Relaxed structures: NbCo2

Superlattices of NbCo2 and MnCo2 were built with (001) interfaces. Each has n planes of Nb and then n of Mn, and n was varied. Each stands free: its atoms and lattice relaxed, so the two kinds of layer share one in-plane lattice. The two pure crystals are given unstrained, in the same structure.

MnNbCo4 (F-43m), 1 + 1 superlattice, spin-polarized, relaxed in PBEsol (GPAW):
{"group": "F-43m", "cell": {"a": 6.575}, "sites": [["Co", "16e", 0.1243, 0.1243, 0.8757], ["Mn", "4c", 0.25, 0.25, 0.25], ["Nb", "4b", 0, 0, 0.5]]}

MnNbCo4 (Pmma), 2 + 2 superlattice, spin-polarized, relaxed in PBEsol (GPAW):
{"group": "Pmma", "cell": {"a": 4.659, "b": 4.629, "c": 6.584}, "sites": [["Co", "2a", 0, 0, 0], ["Co", "2d", 0, 0.5, 0.5], ["Co", "4k", 0.25, 0.2474, 0.251], ["Mn", "2e", 0.25, 0, 0.6217], ["Nb", "2f", 0.25, 0.5, 0.8622]]}
